Relaxed structures from a DFT study of Bi on In's site in In2O3 (Ia-3)

They can include metastable forms and reference structures, such as a clean host or a free molecule. Learned potentials proposed many of the starting structures, and made any amorphous part.

A periodic cell (BiIn63O96, charge +1, atomic moments summing to 0.9 μB), relaxed in r2SCAN:
160
Lattice="-10.1568 -10.1568 0 -10.1568 0 -10.1568 0 -10.1568 -10.1568" pbc="T T T"
O -11.583 -11.504 -19.343
O -14.271 -13.813 -18.973
O -16.581 -16.22 -18.893
In -13.042 -15.231 -17.77
In -12.362 -10.156 -17.774
In -15.242 -12.695 -17.435
In -10.199 -7.583 -17.442
O -16.578 -14.271 -16.661
O -13.896 -11.128 -16.661
O -16.201 -18.85 -16.563
O -14.269 -16.66 -16.571
O -11.125 -11.576 -16.574
O -8.851 -9.164 -16.631
O -18.902 -16.583 -16.207
O -13.815 -13.893 -16.207
O -11.584 -8.809 -16.205
In -15.207 -20.301 -15.201
In -12.692 -17.427 -15.234
In -15.234 -15.226 -15.232
In -17.778 -13.037 -15.236
In -12.705 -12.357 -15.235
In -10.198 -10.155 -15.202
In -7.641 -7.921 -15.184
O -13.806 -18.966 -14.256
O -16.656 -16.567 -14.259
O -11.583 -13.894 -14.268
O -8.735 -11.493 -14.283
O -13.813 -8.815 -14.268
O -11.129 -16.659 -13.894
O -16.209 -13.81 -13.895
O -14.27 -11.579 -13.895
O -9.198 -8.735 -13.892
O -11.127 -6.505 -13.895
O -13.895 -16.201 -13.812
O -18.975 -14.265 -13.809
O -8.823 -14.269 -13.805
O -11.508 -11.135 -13.802
O -6.426 -9.179 -13.82
In -15.229 -17.766 -13.029
In -10.161 -12.699 -13.036
In -17.437 -15.236 -12.696
In -12.354 -15.235 -12.695
In -13.043 -10.152 -12.701
In -7.963 -10.161 -12.694
In -2.885 -10.161 -12.689
In -12.356 -5.079 -12.695
In -10.16 -17.769 -12.356
In -15.231 -12.704 -12.363
In -5.084 -12.696 -12.349
In -10.164 -7.614 -12.346
O -11.507 -19.334 -11.59
O -8.823 -16.199 -11.588
O -13.896 -14.268 -11.579
O -16.583 -11.134 -11.571
O -6.421 -11.125 -11.586
O -11.502 -9.189 -11.584
O -8.819 -6.047 -11.582
O -11.129 -13.812 -11.498
O -19.355 -11.576 -11.5
O -9.19 -11.582 -11.503
O -14.269 -8.728 -11.498
O -4.113 -8.733 -11.496
O -6.053 -6.505 -11.496
O -11.126 -3.652 -11.496
O -11.583 -16.576 -11.123
O -16.657 -13.905 -11.133
O -6.509 -13.897 -11.127
O -13.808 -11.504 -11.134
O -3.657 -11.497 -11.124
O -8.737 -8.817 -11.129
O -11.586 -6.419 -11.127
In -7.634 -17.407 -10.176
In -10.162 -15.23 -10.157
In -5.082 -15.231 -10.16
In -12.692 -13.043 -10.158
In -17.799 -12.392 -10.208
In -7.622 -12.353 -10.156
In -15.208 -10.169 -10.189
In -10.162 -10.159 -10.158
In -5.084 -10.156 -10.154
In -0.042 -10.157 -10.189
In -12.693 -7.961 -10.159
In -2.548 -7.955 -10.157
In -7.622 -7.277 -10.154
In -10.162 -5.083 -10.16
In -5.078 -5.087 -10.159
In -12.704 -2.887 -10.163
O -8.733 -13.897 -9.187
O -11.59 -11.497 -9.186
O -16.644 -8.811 -9.214
O -6.507 -8.815 -9.186
O -13.805 -6.414 -9.193
O -3.657 -6.419 -9.185
O -8.744 -3.729 -9.184
O -9.19 -16.66 -8.815
O -14.269 -13.809 -8.82
O -16.202 -11.621 -8.829
O -6.053 -11.582 -8.819
O -11.137 -8.734 -8.816
O -0.969 -8.737 -8.817
O -9.192 -6.5 -8.816
O -8.851 -0.991 -8.76
O -11.501 -14.268 -8.73
O -8.823 -11.127 -8.734
O -13.915 -9.193 -8.73
O -3.739 -9.185 -8.731
O -6.422 -6.043 -8.731
O -11.508 -4.118 -8.737
In -10.161 -12.696 -7.959
In -15.205 -7.586 -7.972
In -5.085 -7.619 -7.957
In -10.197 -2.572 -7.95
In -7.962 -15.232 -7.617
Bi -17.436 -10.156 -7.617
In -12.356 -10.157 -7.617
In -7.282 -10.156 -7.619
In -7.962 -5.081 -7.618
In -2.886 -5.081 -7.621
In -10.161 -7.619 -7.276
In -5.049 -2.57 -7.262
O -13.915 -11.12 -6.504
O -8.823 -9.187 -6.501
O -11.501 -6.046 -6.505
O -1.352 -6.037 -6.496
O -6.425 -4.093 -6.499
O -9.192 -13.812 -6.418
O -11.136 -11.581 -6.418
O -6.054 -8.732 -6.417
O -4.115 -6.499 -6.419
O -9.191 -3.652 -6.42
O -6.508 -11.499 -6.051
O -11.591 -8.817 -6.048
O -8.734 -6.416 -6.048
O -3.648 -3.741 -6.041
O -6.487 -1.345 -6.02
In -12.692 -12.352 -5.075
In -10.161 -10.154 -5.077
In -5.084 -10.157 -5.082
In -7.622 -7.96 -5.079
In -2.549 -7.269 -5.072
In -10.162 -5.083 -5.078
In -5.082 -5.082 -5.075
In -0.005 -5.072 -5.073
In -7.634 -2.905 -5.06
O -8.736 -11.496 -4.106
O -6.508 -6.417 -4.11
O -1.429 -3.737 -4.107
O -11.501 -11.124 -3.651
O -9.191 -8.73 -3.732
O -3.743 -6.046 -3.65
O -6.051 -3.65 -3.74
O -4.11 -1.427 -3.736
O -6.421 -9.188 -3.649
In -10.163 -12.698 -2.888
In -5.083 -7.617 -2.886
In -7.963 -10.151 -2.541
In -7.274 -5.079 -2.54
O -3.743 -4.109 -1.427
O -6.051 -6.507 -1.339
O -8.735 -8.819 -0.953

A periodic cell (BiIn31O48, charge +2), relaxed in HSE06:
80
Lattice="0 0 -10.1568 0 10.1568 0 10.1568 0 0" pbc="T T T"
O 6.508 3.745 -9.191
O 1.412 6.456 -9.174
O 8.778 8.813 -9.182
O 3.593 1.292 -9.141
O 9.178 1.42 -8.822
O 0.967 3.678 -8.819
O 6.036 6.514 -8.827
O 4.083 8.784 -8.761
O 6.394 0.972 -8.738
O 3.734 4.075 -8.741
O 8.801 6.046 -8.738
O 1.393 9.227 -8.692
In 5.116 2.576 -7.977
In 10.121 7.58 -7.937
Bi 2.893 0.002 -7.622
In 7.963 0 -7.62
In 2.202 5.077 -7.62
In 7.273 5.078 -7.619
In 10.122 2.575 -7.303
In 5.118 7.578 -7.263
O 1.393 0.928 -6.546
O 4.084 1.37 -6.478
O 8.802 4.109 -6.503
O 3.734 6.081 -6.5
O 6.394 9.183 -6.502
O 6.035 3.641 -6.413
O 0.968 6.477 -6.421
O 9.178 8.736 -6.418
O 8.779 1.343 -6.058
O 1.412 3.699 -6.065
O 3.593 8.865 -6.101
O 6.509 6.41 -6.048
In 7.627 2.882 -5.075
In 5.085 5.082 -5.069
In 10.147 5.066 -5.073
In 2.507 7.243 -5.064
In 7.624 7.944 -5.068
In 10.131 10.137 -5.051
In 2.52 2.228 -5.03
In 5.117 10.154 -5.042
O 6.51 1.342 -4.112
O 3.66 3.742 -4.108
O 8.738 6.414 -4.106
O 1.43 8.81 -4.108
O 0.971 1.41 -3.755
O 3.74 0.971 -3.689
O 9.186 3.649 -3.742
O 6.421 4.105 -3.659
O 1.336 6.038 -3.653
O 4.098 6.515 -3.748
O 6.049 8.728 -3.737
O 8.812 9.172 -3.647
In 5.089 2.552 -2.882
In 10.154 7.606 -2.877
In 2.205 -0.001 -2.541
In 7.285 -0.001 -2.542
In 2.882 5.078 -2.542
In 7.96 5.078 -2.542
In 10.155 2.549 -2.206
In 5.09 7.603 -2.201
O 8.813 0.983 -1.436
O 1.336 4.118 -1.429
O 6.421 6.05 -1.423
O 3.74 9.184 -1.395
O 6.05 1.427 -1.346
O 4.098 3.64 -1.335
O 9.187 6.506 -1.341
O 0.97 8.745 -1.328
O 1.43 1.345 -0.975
O 8.737 3.742 -0.978
O 3.661 6.414 -0.975
O 6.51 8.814 -0.971
In 2.52 7.928 -0.053
In 5.117 0.002 -0.041
In 10.132 0.018 -0.032
In 7.624 2.211 -0.015
In 2.507 2.912 -0.019
In 5.084 5.073 -0.014
In 10.147 5.09 -0.01
In 7.628 7.273 -0.008

A periodic cell (BiIn31O48, charge +1, net moment 1 μB), relaxed in HSE06:
80
Lattice="0 0 -10.1568 0 10.1568 0 10.1568 0 0" pbc="T T T"
O 3.666 1.338 -9.208
O 6.506 3.738 -9.195
O 1.412 6.421 -9.189
O 8.729 8.805 -9.191
O 9.177 1.415 -8.822
O 0.967 3.657 -8.82
O 6.046 6.495 -8.825
O 4.106 8.704 -8.828
O 1.313 9.164 -8.763
O 6.403 0.965 -8.74
O 3.732 4.093 -8.743
O 8.805 6.037 -8.745
In 5.105 2.566 -7.976
In 10.119 7.584 -7.958
In 2.196 5.074 -7.623
In 7.272 5.075 -7.623
Bi 2.866 10.155 -7.625
In 7.955 10.153 -7.624
In 10.12 2.565 -7.29
In 5.106 7.583 -7.271
O 1.314 0.985 -6.483
O 8.805 4.113 -6.503
O 3.732 6.057 -6.505
O 6.403 9.185 -6.506
O 4.106 1.445 -6.419
O 6.046 3.655 -6.423
O 0.967 6.493 -6.427
O 9.177 8.735 -6.425
O 8.729 1.345 -6.057
O 1.411 3.729 -6.058
O 6.507 6.412 -6.052
O 3.665 8.812 -6.041
In 5.105 0.005 -5.053
In 7.616 2.887 -5.077
In 5.079 5.078 -5.079
In 10.149 5.075 -5.08
In 2.523 7.251 -5.069
In 7.616 7.952 -5.08
In 10.119 10.155 -5.055
In 2.516 2.229 -5.037
O 6.504 1.344 -4.106
O 3.656 3.743 -4.105
O 8.732 6.417 -4.114
O 1.419 8.814 -4.123
O 3.731 0.974 -3.67
O 0.963 1.417 -3.735
O 9.184 3.653 -3.742
O 6.416 4.106 -3.661
O 1.337 6.042 -3.658
O 4.103 6.502 -3.747
O 6.05 8.73 -3.74
O 8.806 9.176 -3.653
In 5.081 2.544 -2.882
In 10.15 7.607 -2.892
In 2.881 5.075 -2.546
In 7.959 5.074 -2.546
In 2.195 10.153 -2.545
In 7.273 10.153 -2.545
In 10.151 2.543 -2.199
In 5.082 7.605 -2.209
O 8.807 0.974 -1.437
O 6.051 1.42 -1.35
O 1.338 4.108 -1.432
O 6.417 6.044 -1.429
O 0.963 8.732 -1.355
O 3.732 9.175 -1.421
O 4.102 3.648 -1.344
O 9.184 6.497 -1.349
O 1.419 1.335 -0.967
O 8.732 3.733 -0.977
O 3.657 6.407 -0.986
O 6.504 8.805 -0.984
In 2.515 7.921 -0.053
In 7.616 2.197 -0.009
In 2.522 2.898 -0.021
In 5.079 5.072 -0.012
In 10.15 5.075 -0.011
In 7.616 7.263 -0.013
In 5.105 10.145 -0.037
In 10.12 10.151 -0.035

A periodic cell (BiIn31O48), relaxed in HSE06:
80
Lattice="0 0 -10.1568 0 10.1568 0 10.1568 0 0" pbc="T T T"
In 7.616 2.19 -10.155
O 3.731 1.385 -9.261
O 6.511 3.735 -9.191
O 1.421 6.393 -9.194
O 8.688 8.806 -9.189
O 4.142 8.64 -8.882
O 9.183 1.415 -8.816
O 0.972 3.643 -8.814
O 6.065 6.48 -8.815
O 1.258 9.112 -8.818
O 6.416 0.964 -8.735
O 3.737 4.112 -8.737
O 8.815 6.033 -8.745
In 5.101 2.561 -7.964
In 10.123 7.592 -7.969
Bi 2.849 0 -7.621
In 7.954 -0.001 -7.62
In 2.198 5.077 -7.62
In 7.279 5.078 -7.62
In 10.124 2.563 -7.271
In 5.102 7.594 -7.275
O 8.816 4.122 -6.495
O 3.738 6.043 -6.503
O 6.416 9.192 -6.504
O 1.259 1.042 -6.423
O 4.143 1.516 -6.357
O 6.065 3.676 -6.425
O 0.973 6.512 -6.426
O 9.183 8.741 -6.424
O 8.69 1.351 -6.05
O 1.421 3.762 -6.045
O 6.512 6.42 -6.048
O 3.731 8.77 -5.979
In 5.101 0.02 -5.057
In 10.116 0.022 -5.052
In 7.612 2.896 -5.072
In 0.003 5.089 -5.079
In 5.08 5.079 -5.082
In 2.543 7.263 -5.067
In 7.616 7.966 -5.085
In 2.52 2.235 -5.039
O 6.507 1.352 -4.092
O 3.66 3.749 -4.095
O 8.734 6.425 -4.113
O 1.416 8.824 -4.132
O 0.965 1.429 -3.707
O 9.189 3.661 -3.734
O 6.42 4.111 -3.655
O 1.346 6.051 -3.655
O 4.115 6.493 -3.738
O 6.06 8.737 -3.736
O 8.808 9.186 -3.654
O 3.731 0.982 -3.646
In 5.08 2.543 -2.875
In 10.155 7.614 -2.9
In 2.193 -0.001 -2.541
In 2.889 5.078 -2.542
In 7.965 5.078 -2.542
In 7.272 10.156 -2.541
In 10.156 2.541 -2.183
In 5.081 7.612 -2.208
O 8.809 0.97 -1.43
O 1.346 4.105 -1.428
O 6.421 6.044 -1.427
O 0.965 8.727 -1.377
O 3.731 9.173 -1.437
O 6.06 1.418 -1.347
O 4.114 3.662 -1.345
O 9.19 6.494 -1.349
O 1.416 1.331 -0.951
O 8.734 3.731 -0.971
O 3.66 6.406 -0.989
O 6.506 8.803 -0.99
In 2.543 2.892 -0.017
In 0.003 5.067 -0.005
In 5.08 5.076 -0.002
In 7.612 7.26 -0.011
In 2.52 7.921 -0.044
In 5.101 10.136 -0.026
In 10.116 10.133 -0.031

A periodic cell (BiIn31O48, charge +2), relaxed in DD-RSH-CAM:
80
Lattice="0 0 -10.1568 0 10.1568 0 10.1568 0 0" pbc="T T T"
O 6.5 3.741 -9.189
O 1.405 6.467 -9.175
O 8.791 8.81 -9.18
O 3.585 1.292 -9.132
O 9.177 1.414 -8.817
O 0.966 3.688 -8.815
O 6.036 6.506 -8.821
O 4.087 8.796 -8.756
O 6.399 0.977 -8.747
O 3.729 4.071 -8.746
O 8.796 6.049 -8.744
O 1.417 9.238 -8.69
In 5.117 2.575 -7.979
In 10.119 7.577 -7.939
In 7.963 -0.001 -7.62
In 2.197 5.078 -7.62
In 7.272 5.078 -7.62
Bi 2.927 10.154 -7.618
In 10.118 2.579 -7.301
In 5.116 7.58 -7.261
O 1.417 0.918 -6.551
O 4.088 1.36 -6.485
O 8.795 4.107 -6.496
O 3.729 6.084 -6.494
O 6.399 9.178 -6.493
O 6.037 3.649 -6.419
O 0.967 6.467 -6.425
O 9.177 8.741 -6.423
O 8.791 1.345 -6.06
O 1.405 3.688 -6.065
O 6.5 6.415 -6.051
O 3.586 8.863 -6.106
In 7.628 2.883 -5.076
In 5.084 5.082 -5.068
In 10.144 5.065 -5.072
In 2.504 7.236 -5.062
In 7.623 7.945 -5.068
In 2.522 2.224 -5.027
In 10.132 10.134 -5.049
In 5.118 10.154 -5.044
O 6.504 1.345 -4.112
O 3.667 3.737 -4.106
O 8.742 6.418 -4.104
O 1.42 8.802 -4.103
O 0.973 1.403 -3.755
O 3.737 0.97 -3.696
O 9.182 3.656 -3.738
O 6.425 4.103 -3.667
O 1.336 6.038 -3.659
O 4.095 6.506 -3.741
O 6.049 8.735 -3.732
O 8.807 9.169 -3.653
In 5.091 2.553 -2.885
In 10.151 7.604 -2.877
In 2.202 -0.001 -2.542
In 7.284 0 -2.542
In 2.879 5.077 -2.542
In 7.96 5.077 -2.541
In 10.151 2.551 -2.207
In 5.091 7.603 -2.198
O 8.807 0.986 -1.43
O 6.05 1.42 -1.351
O 1.336 4.117 -1.423
O 6.425 6.052 -1.417
O 3.737 9.186 -1.388
O 4.096 3.649 -1.342
O 9.182 6.5 -1.345
O 0.973 8.752 -1.328
O 1.421 1.353 -0.98
O 8.742 3.737 -0.979
O 3.667 6.419 -0.978
O 6.504 8.809 -0.972
In 2.523 7.931 -0.057
In 5.119 0.001 -0.04
In 10.131 0.022 -0.034
In 7.623 2.211 -0.015
In 2.504 2.919 -0.021
In 5.085 5.073 -0.015
In 10.144 5.091 -0.011
In 7.627 7.272 -0.007

A periodic cell (BiIn31O48, charge +1, net moment 1 μB), relaxed in DD-RSH-CAM:
80
Lattice="0 0 -10.1568 0 10.1568 0 10.1568 0 0" pbc="T T T"
O 3.668 1.337 -9.198
O 6.499 3.734 -9.192
O 1.407 6.425 -9.189
O 8.736 8.802 -9.189
O 9.175 1.41 -8.818
O 0.968 3.663 -8.816
O 8.801 6.04 -8.75
O 6.048 6.489 -8.82
O 4.102 8.718 -8.819
O 1.323 9.164 -8.767
O 6.407 0.968 -8.746
O 3.728 4.09 -8.749
In 5.105 2.567 -7.978
In 10.12 7.584 -7.96
In 2.194 5.074 -7.623
In 7.271 5.075 -7.623
Bi 2.865 10.155 -7.625
In 7.957 10.153 -7.624
In 10.121 2.565 -7.288
In 5.106 7.582 -7.27
O 1.323 0.985 -6.478
O 8.801 4.109 -6.498
O 3.728 6.06 -6.499
O 6.408 9.182 -6.5
O 4.102 1.431 -6.428
O 6.048 3.661 -6.428
O 0.968 6.486 -6.431
O 9.175 8.74 -6.43
O 8.737 1.349 -6.058
O 1.406 3.725 -6.058
O 6.5 6.416 -6.054
O 3.668 8.813 -6.051
In 5.105 0.003 -5.052
In 7.616 2.888 -5.077
In 5.078 5.077 -5.079
In 10.148 5.074 -5.08
In 2.523 7.25 -5.07
In 7.616 7.953 -5.08
In 10.121 10.154 -5.056
In 2.516 2.228 -5.037
O 6.496 1.347 -4.105
O 3.662 3.738 -4.103
O 8.738 6.421 -4.111
O 1.413 8.809 -4.12
O 3.727 0.976 -3.677
O 0.965 1.411 -3.732
O 9.181 3.659 -3.738
O 6.42 4.103 -3.667
O 1.341 6.045 -3.665
O 4.1 6.495 -3.743
O 6.053 8.736 -3.736
O 8.803 9.175 -3.661
In 5.081 2.544 -2.883
In 10.15 7.607 -2.893
In 2.882 5.075 -2.546
In 7.959 5.074 -2.546
In 2.193 10.153 -2.545
In 7.273 10.153 -2.545
In 10.15 2.542 -2.198
In 5.081 7.605 -2.208
O 8.804 0.975 -1.429
O 6.053 1.413 -1.355
O 1.342 4.105 -1.425
O 6.421 6.046 -1.423
O 9.181 6.49 -1.353
O 0.965 8.738 -1.358
O 3.727 9.174 -1.414
O 4.1 3.655 -1.348
O 1.413 1.34 -0.97
O 8.738 3.729 -0.98
O 3.662 6.412 -0.988
O 6.496 8.802 -0.985
In 2.516 7.922 -0.053
In 7.616 2.197 -0.01
In 2.523 2.899 -0.02
In 5.078 5.073 -0.012
In 10.149 5.075 -0.011
In 7.616 7.262 -0.013
In 5.105 10.147 -0.039
In 10.122 10.152 -0.033

A periodic cell (BiIn31O48), relaxed in DD-RSH-CAM:
80
Lattice="0 0 -10.1568 0 10.1568 0 10.1568 0 0" pbc="T T T"
In 7.616 2.189 -10.155
O 3.736 1.387 -9.255
O 6.506 3.732 -9.189
O 1.416 6.395 -9.194
O 8.694 8.802 -9.188
O 4.139 8.65 -8.874
O 9.18 1.41 -8.811
O 0.974 3.65 -8.81
O 8.812 6.037 -8.751
O 6.067 6.474 -8.811
O 1.261 9.108 -8.827
O 6.421 0.966 -8.741
O 3.733 4.111 -8.744
In 5.101 2.563 -7.967
In 10.125 7.593 -7.972
Bi 2.844 0 -7.621
In 7.956 -0.001 -7.62
In 2.197 5.078 -7.62
In 7.278 5.078 -7.62
In 10.126 2.563 -7.268
In 5.102 7.592 -7.273
O 8.812 4.119 -6.49
O 3.734 6.044 -6.497
O 6.421 9.189 -6.497
O 1.262 1.047 -6.414
O 4.139 1.506 -6.364
O 6.067 3.682 -6.429
O 0.974 6.506 -6.43
O 9.181 8.746 -6.429
O 8.695 1.355 -6.051
O 1.415 3.76 -6.046
O 6.506 6.424 -6.05
O 3.736 8.768 -5.985
In 5.1 0.017 -5.055
In 10.118 0.022 -5.053
In 7.611 2.896 -5.072
In 0.002 5.088 -5.079
In 5.08 5.079 -5.081
In 2.544 7.262 -5.068
In 7.616 7.966 -5.084
In 2.521 2.235 -5.038
O 6.5 1.355 -4.09
O 3.665 3.745 -4.092
O 8.741 6.429 -4.11
O 1.41 8.818 -4.129
O 3.727 0.984 -3.652
O 0.966 1.423 -3.702
O 9.186 3.668 -3.73
O 6.425 4.109 -3.662
O 1.35 6.053 -3.662
O 4.113 6.487 -3.734
O 6.063 8.743 -3.731
O 8.805 9.185 -3.661
In 5.08 2.543 -2.876
In 10.155 7.614 -2.901
In 2.192 -0.001 -2.541
In 2.89 5.077 -2.542
In 7.965 5.078 -2.542
In 7.272 10.156 -2.541
In 10.155 2.541 -2.182
In 5.08 7.612 -2.207
O 8.806 0.971 -1.422
O 6.063 1.412 -1.352
O 1.351 4.103 -1.421
O 6.425 6.046 -1.421
O 9.187 6.488 -1.353
O 0.967 8.732 -1.382
O 3.727 9.171 -1.431
O 4.113 3.668 -1.349
O 1.411 1.337 -0.954
O 8.74 3.726 -0.973
O 3.666 6.41 -0.992
O 6.499 8.8 -0.992
In 2.544 2.893 -0.016
In 0.002 5.067 -0.005
In 5.08 5.076 -0.002
In 7.612 7.26 -0.01
In 2.52 7.921 -0.045
In 5.1 10.138 -0.028
In 10.118 10.134 -0.03
